Relaxed structures: LaCu2

The outermost plane of Cu on both faces of a (110) film of LaCu2 was replaced by Ge, Ag or Au. The film has 27 atoms in its cell. They relaxed, at the in-plane lattice that an earlier step gave it.

A (110) film of LaCu2, about 13 Å thick, relaxed in PBEsol:
27
Lattice="5.6228 0 0 -2.8114 7.6274 0 0 0 24.2456" pbc="T T F"
Cu 1.305 2.613 6.683
La -1.406 3.814 6.657
Cu 1.506 5.014 6.683
La 0 0 7.918
Cu 2.822 1.212 7.87
Cu -0.01 6.415 7.87
Cu 4.248 2.572 9.267
La 1.406 3.814 9.318
Cu -1.436 5.055 9.267
La 2.811 0 10.718
Cu -0.001 1.229 10.715
Cu 2.813 6.398 10.715
Cu 1.406 2.577 12.123
La -1.406 3.814 12.123
Cu 1.406 5.05 12.123
La 0 0 13.527
Cu 2.813 1.229 13.531
Cu -0.001 6.398 13.531
La 1.406 3.814 14.927
Cu 4.186 2.572 14.979
Cu -1.375 5.055 14.979
La 2.811 0 16.328
Cu -0.01 1.212 16.376
Cu 2.822 6.415 16.376
Cu 1.506 2.613 17.562
La -1.406 3.814 17.589
Cu 1.305 5.014 17.562

A (110) film of LaCu2, about 13 Å thick, relaxed in r2SCAN:
27
Lattice="5.6228 0 0 -2.8114 7.6274 0 0 0 24.2456" pbc="T T F"
Cu 1.327 2.61 6.535
La -1.406 3.814 6.485
Cu 1.484 5.018 6.535
La 0 0 7.79
Cu 2.826 1.215 7.751
Cu -0.015 6.412 7.751
Cu 4.252 2.561 9.169
La 1.406 3.814 9.231
Cu -1.44 5.066 9.169
La 2.811 0 10.69
Cu -0.008 1.244 10.672
Cu 2.82 6.383 10.672
Cu 1.406 2.564 12.123
La -1.406 3.814 12.123
Cu 1.406 5.064 12.123
La 0 0 13.556
Cu 2.82 1.244 13.573
Cu -0.008 6.383 13.573
La 1.406 3.814 15.015
Cu 4.182 2.561 15.076
Cu -1.371 5.066 15.076
La 2.811 0 16.455
Cu -0.015 1.215 16.494
Cu 2.826 6.412 16.494
Cu 1.484 2.61 17.711
Cu 1.327 5.018 17.711
La -1.406 3.814 17.761

A (110) film of LaCu2, about 13 Å thick, with Ge for the outermost Cu, relaxed in PBEsol:
27
Lattice="5.6228 0 0 -2.8114 7.6274 0 0 0 23.9317" pbc="T T F"
La -1.406 3.814 6.321
Ge 1.331 2.553 6.368
Ge 1.48 5.075 6.368
La 0 0 7.645
Cu 2.791 1.229 7.712
Cu 0.02 6.399 7.712
Cu 4.234 2.57 9.123
Cu -1.422 5.058 9.123
La 1.406 3.814 9.265
La 2.811 0 10.529
Cu -0.003 1.217 10.542
Cu 2.814 6.41 10.542
Cu 1.406 2.553 11.966
La -1.406 3.814 11.966
Cu 1.406 5.075 11.966
La 0 0 13.402
Cu 2.814 1.217 13.39
Cu -0.003 6.41 13.39
La 1.406 3.814 14.667
Cu 4.2 2.57 14.808
Cu -1.389 5.058 14.808
Cu 0.02 1.229 16.22
Cu 2.791 6.399 16.22
La 2.811 0 16.287
Ge 1.48 2.553 17.564
La -1.406 3.814 17.61
Ge 1.331 5.075 17.564

A (110) film of LaCu2, about 13 Å thick, with Ge for the outermost Cu, relaxed in r2SCAN:
27
Lattice="5.6228 0 0 -2.8114 7.6274 0 0 0 23.9317" pbc="T T F"
La -1.406 3.814 6.063
Ge 1.347 2.55 6.182
Ge 1.464 5.078 6.182
La 0 0 7.471
Cu 2.782 1.243 7.592
Cu 0.029 6.385 7.592
Cu 4.241 2.56 9.023
Cu -1.429 5.067 9.023
La 1.406 3.814 9.142
La 2.811 0 10.465
Cu 0 1.229 10.494
Cu 2.812 6.398 10.494
Cu 1.406 2.539 11.966
La -1.406 3.814 11.966
Cu 1.406 5.088 11.966
Cu 2.812 1.229 13.438
Cu 0 6.398 13.438
La 0 0 13.467
La 1.406 3.814 14.79
Cu 4.194 2.56 14.908
Cu -1.382 5.067 14.908
Cu 0.029 1.243 16.339
Cu 2.782 6.385 16.339
La 2.811 0 16.461
Ge 1.464 2.55 17.75
Ge 1.347 5.078 17.75
La -1.406 3.814 17.868

A (110) film of LaCu2, about 13 Å thick, with Ag for the outermost Cu, relaxed in PBEsol:
27
Lattice="5.6228 0 0 -2.8114 7.6274 0 0 0 23.9317" pbc="T T F"
Ag 1.315 2.441 6.165
Ag 1.497 5.186 6.165
La -1.406 3.814 6.514
Cu 2.861 1.202 7.743
Cu -0.05 6.425 7.743
La 0 0 7.8
Cu 4.246 2.581 9.132
La 1.406 3.814 9.116
Cu -1.434 5.046 9.132
La 2.811 0 10.566
Cu 0.01 1.234 10.562
Cu 2.802 6.393 10.562
Cu 1.406 2.589 11.966
La -1.406 3.814 11.966
Cu 1.406 5.038 11.966
La 0 0 13.365
Cu 2.802 1.234 13.37
Cu 0.01 6.393 13.37
Cu 4.189 2.581 14.8
La 1.406 3.814 14.816
Cu -1.377 5.046 14.8
La 2.811 0 16.132
Cu -0.05 1.202 16.189
Cu 2.861 6.425 16.189
La -1.406 3.814 17.417
Ag 1.497 2.441 17.766
Ag 1.315 5.186 17.766

A (110) film of LaCu2, about 13 Å thick, with Ag for the outermost Cu, relaxed in r2SCAN:
27
Lattice="5.6228 0 0 -2.8114 7.6274 0 0 0 23.9317" pbc="T T F"
Ag 1.338 2.418 5.97
Ag 1.474 5.209 5.97
La -1.406 3.814 6.37
Cu 2.861 1.208 7.623
Cu -0.049 6.419 7.623
La 0 0 7.686
Cu 4.248 2.57 9.041
La 1.406 3.814 9.033
Cu -1.436 5.058 9.041
La 2.811 0 10.53
Cu 0.005 1.25 10.522
Cu 2.806 6.378 10.522
Cu 1.406 2.576 11.966
La -1.406 3.814 11.966
Cu 1.406 5.051 11.966
La 0 0 13.402
Cu 2.806 1.25 13.409
Cu 0.005 6.378 13.409
Cu 4.186 2.57 14.89
La 1.406 3.814 14.898
Cu -1.375 5.058 14.89
La 2.811 0 16.246
Cu -0.049 1.208 16.309
Cu 2.861 6.419 16.309
La -1.406 3.814 17.561
Ag 1.474 2.418 17.962
Ag 1.338 5.209 17.962

A (110) film of LaCu2, about 13 Å thick, with Au for the outermost Cu, relaxed in PBEsol:
27
Lattice="5.6228 0 0 -2.8114 7.6274 0 0 0 23.9317" pbc="T T F"
Au 1.242 2.435 6.334
Au 1.57 5.192 6.334
La -1.406 3.814 6.428
La 0 0 7.745
Cu 2.887 1.191 7.772
Cu -0.075 6.436 7.772
Cu 4.255 2.591 9.12
La 1.406 3.814 9.123
Cu -1.443 5.037 9.12
Cu 0.009 1.233 10.547
Cu 2.802 6.394 10.547
La 2.811 0 10.577
Cu 1.406 2.585 11.966
La -1.406 3.814 11.966
Cu 1.406 5.043 11.966
La 0 0 13.354
Cu 2.802 1.233 13.385
Cu 0.009 6.394 13.385
Cu 4.179 2.591 14.811
La 1.406 3.814 14.808
Cu -1.368 5.037 14.811
La 2.811 0 16.186
Cu -0.075 1.191 16.159
Cu 2.887 6.436 16.159
La -1.406 3.814 17.504
Au 1.57 2.435 17.598
Au 1.242 5.192 17.598

A (110) film of LaCu2, about 13 Å thick, with Au for the outermost Cu, relaxed in r2SCAN:
27
Lattice="5.6228 0 0 -2.8114 7.6274 0 0 0 23.9317" pbc="T T F"
Au 1.264 2.413 6.155
Au 1.547 5.215 6.155
La -1.406 3.814 6.268
La 0 0 7.626
Cu 2.888 1.196 7.664
Cu -0.076 6.431 7.664
Cu 4.257 2.582 9.03
La 1.406 3.814 9.033
Cu -1.446 5.046 9.03
La 2.811 0 10.543
Cu 0.006 1.249 10.504
Cu 2.805 6.378 10.504
Cu 1.406 2.573 11.966
La -1.406 3.814 11.966
Cu 1.406 5.055 11.966
La 0 0 13.388
Cu 2.805 1.249 13.428
Cu 0.006 6.378 13.428
Cu 4.177 2.582 14.901
La 1.406 3.814 14.898
Cu -1.366 5.046 14.901
La 2.811 0 16.306
Cu -0.076 1.196 16.268
Cu 2.888 6.431 16.268
La -1.406 3.814 17.664
Au 1.547 2.413 17.776
Au 1.264 5.215 17.776
